Monoclinic Fe2Co2Ni3Au5 from first principles

Fe2Co2Ni3Au5 was derived from FeCoNi4 (Amm2; itself made from Ni by substitution) by replacing 62.5% of the Ni by Au in an ordered pattern.

Method
Structure relaxed by PBEsol in a DFT program. Also run on that structure: the hybrid HSE06. Relaxed separately: the machine-learned potential MACE-MPA-0.

Computing times, on virtual CPUs of a shared AMD EPYC server
Method | k-points | One run
PBEsol | 7×7×6 | 3.9 min on 2 CPUs
r2SCAN | 7×7×6 | 5 min on 2 CPUs
HSE06 | 7×7×6 | 8.4 min on 16 CPUs
MACE-MPA-0 | n/a | under 1 s on 1 CPU
One run is the wall time to compute the 12-atom cell from scratch, at fixed geometry with those k-points, plus any analysis of its bands, orbitals and charges, which differs between methods.

HSE06 tends to make a metal's bands too wide and its moments too large, so a GGA is often nearer to measurement. The density of states is a broadened average over interpolated bands, and can be 20% or more from the value at the Fermi level itself. Bulk Fe2Co2Ni3Au5 was computed with parallel spins. At its relaxed geometry under PBEsol, the lower of two antiparallel starts ends within 15 meV per magnetic atom, so the true order is left open.

Structure
data_Fe2Co2Ni3Au5
_symmetry_space_group_name_H-M 'Cm'
_symmetry_Int_Tables_number 8
_cell_length_a 7.126
_cell_length_b 7.862
_cell_length_c 6.029
_cell_angle_alpha 90
_cell_angle_beta 107.09
_cell_angle_gamma 90
loop_
_atom_site_label
_atom_site_fract_x
_atom_site_fract_y
_atom_site_fract_z
Fe1 0.4213 0.252 0.6859
Co1 0.243 0.2483 0.9714
Au1 0.1676 0 0.6607
Ni1 0.664 0 0.6599
Au2 0.0841 0.2559 0.339
Au3 0.9895 0 0.0054
Au4 0.5129 0 0.9997
Ni2 0.833 0 0.3489
Ni3 0.3364 0 0.3329

Properties
Property | PBEsol | HSE06 | MACE-MPA-0
Formation energy (eV/atom) | 0.133 | n/a | 0.141
Spin moment per atom (μB) | 0.91 | 1.13 | n/a
Volume per atom (Å³) | 13.45 | n/a | 14.23
Bulk modulus (GPa) | n/a | n/a | 154
Density of states within 0.4 eV of E_F (states/eV per atom) | 0.90 | 0.30 | n/a

It has no band gap in PBEsol, and the states at the Fermi level are mainly Ni d and Co d. It has none in HSE06 either.

Stability
At 0 K, MACE-MPA-0 finds no imaginary vibration in a supercell of 48 atoms. In PBEsol it is unstable against its elements.